Relaxed structures: Sn3GeSi2N8

In Sn3GeSi2N8, one Sn atom in 6 (site 1 of 3) was replaced by Al, Nb or Ce. All runs used one cell of 28 atoms, in which the atoms and the lattice relaxed.

Al substituting for Sn (site 1 of 3) in Sn3GeSi2N8 (Pm), 1 in 6, spin-polarized, relaxed in PBE (VASP):
28
Lattice="-6.3345 0 0 0 8.2134 0.1181 3.1673 3.9043 -7.2217" pbc="T T T"
N -1.493 6.658 -7.138
N 1.493 6.658 -7.138
Al 0 6.531 -5.991
Sn -3.167 6.565 -5.961
Ge 0 9.936 -5.45
Ge -3.167 9.975 -5.383
N 0 8.15 -4.942
N -1.566 10.819 -4.879
N 1.566 10.819 -4.879
N 0 4.988 -4.76
N -3.167 4.903 -4.681
N -3.167 8.243 -4.743
Si -1.549 4.194 -4.213
Si 1.549 4.194 -4.213
Sn 0 7.923 -2.904
Sn -3.167 7.892 -2.718
N -4.772 6.731 -2.573
N -1.562 6.731 -2.573
N -4.774 3.819 -2.49
N -1.561 3.819 -2.49
N -3.167 1.521 -1.961
N 0 1.482 -1.924
Si -4.747 2.313 -1.611
Si -1.587 2.313 -1.611
Sn -4.75 5.312 -1.089
Sn -1.585 5.312 -1.089
N -3.167 6.027 -0.068
N 0 5.821 0.024

Nb substituting for Sn (site 1 of 3) in Sn3GeSi2N8 (Pm), 1 in 6, relaxed in PBE (VASP):
28
Lattice="-6.402 0 0 0 8.3864 -0.0206 3.201 4.1114 -7.3412" pbc="T T T"
N -1.462 6.762 -7.334
N 1.462 6.762 -7.334
Sn -3.201 6.735 -6.125
Nb 0 6.722 -6.03
Ge -3.201 10.178 -5.577
Ge 0 10.229 -5.618
N 0 8.438 -5.056
N -1.601 11.081 -5.085
N 1.601 11.081 -5.085
N -3.201 8.446 -4.962
N -3.201 5.05 -4.781
N 0 5.057 -4.816
Si -1.607 4.283 -4.301
Si 1.607 4.283 -4.301
Sn -3.201 8.18 -2.956
Sn 0 8.232 -2.994
N -4.803 4.012 -2.556
N -1.599 4.012 -2.556
N -4.825 7.076 -2.618
N -1.577 7.076 -2.618
N -3.201 1.696 -2.159
N 0 1.691 -2.048
Si -4.78 2.467 -1.759
Si -1.622 2.467 -1.759
Sn -4.804 5.593 -1.24
Sn -1.598 5.593 -1.24
N 0 5.767 -0.052
N -3.201 6.002 -0.107

Ce substituting for Sn (site 1 of 3) in Sn3GeSi2N8 (Pm), 1 in 6, relaxed in PBE (VASP):
28
Lattice="-6.3644 0 0 0 8.4998 0.1574 3.1822 4.0096 -7.2592" pbc="T T T"
N 0 9.544 -7.058
Sn -3.182 6.666 -6.101
Ce 0 7.077 -5.694
Ge -3.182 10.235 -5.508
Ge 0 10.318 -5.323
N -1.631 11.193 -4.993
N 1.631 11.193 -4.993
N -3.182 8.444 -4.942
N -3.182 5.048 -4.754
N 0 4.939 -4.709
N 0 8.748 -4.404
Si -1.579 4.236 -4.291
Si 1.579 4.236 -4.291
Sn -3.182 8.222 -2.904
N -4.735 3.942 -2.557
N -1.629 3.942 -2.557
N -4.738 7.032 -2.449
N -1.626 7.032 -2.449
Sn 0 8.209 -2.414
N -3.182 1.561 -2.062
N 0 1.628 -1.887
Si -4.752 2.429 -1.7
Si -1.613 2.429 -1.7
Sn -4.747 5.438 -1.126
Sn -1.617 5.438 -1.126
N 0 6.097 -0.096
N -4.736 2.923 -0.037
N -1.629 2.923 -0.037
